Cubic Cs2ClBr from first principles

The starting structure is that of CsCl (Pm-3m), with 1/2 of the Cl replaced by Br in one ordered arrangement.

How was it computed?
The geometry is from PBEsol (VASP, 520 eV cutoff) under symmetry constraints. Single-point runs followed with G0W0@PBE (ABINIT). Values from the machine-learned potential SevenNet-l3i5 and r2SCAN (GPAW) follow a separate relaxation.

Computing times, on virtual CPUs of a shared server
Method | k-points | One run
PBEsol (VASP) | 6×6×6 | not given
r2SCAN (GPAW) | 6×6×6 | 98 s on 2 CPUs
HSE06@PBE (GPAW) | 4×4×4 | 66 s on 2 CPUs
G0W0@PBE (ABINIT) | 3×3×3 | not given
SevenNet-l3i5 | n/a | under 1 s on 1 CPU
One run is the wall time to compute the 4-atom cell from scratch, at fixed geometry with those k-points, plus any analysis of its bands, orbitals and charges, which differs between methods.

The G0W0@PBE gap is rough, as its k-mesh is coarse. The formation energy's elemental references include the Br2 molecule.

Where are the atoms?
The crystal is cubic (Fm-3m). Its primitive cell in POSCAR format:
Cs2ClBr
1.0
0 4.1661 4.1661
4.1661 0 4.1661
4.1661 4.1661 0
Cl Br Cs
1 1 2
Direct
0.5 0.5 0.5
0 0 0
0.25 0.25 0.25
0.75 0.75 0.75

What does the calculation predict?
Band gap (eV): PBEsol gives 4.79, G0W0@PBE gives 7.28, r2SCAN gives 5.56
Formation energy (eV/atom): PBEsol gives −1.939, SevenNet-l3i5 gives −1.885, r2SCAN gives −2.185
Volume per atom (Å³): PBEsol gives 36.15, SevenNet-l3i5 gives 40.11, r2SCAN gives 38.08
Mean static permittivity: PBEsol gives 8.6
Bulk modulus (GPa): PBEsol gives 17, SevenNet-l3i5 gives 14, r2SCAN gives 17
Harmonic-mean electron mass (m_e): PBEsol gives 0.315

In PBEsol the gap is direct; the valence edge is mainly Cl p and Br p. All-electron RPBE in the program Elk disagrees on the harmonic-mean electron mass, giving 0.462 m_e.

What is known of its stability?
At 0 K, PBEsol finds no imaginary vibration at the zone centre.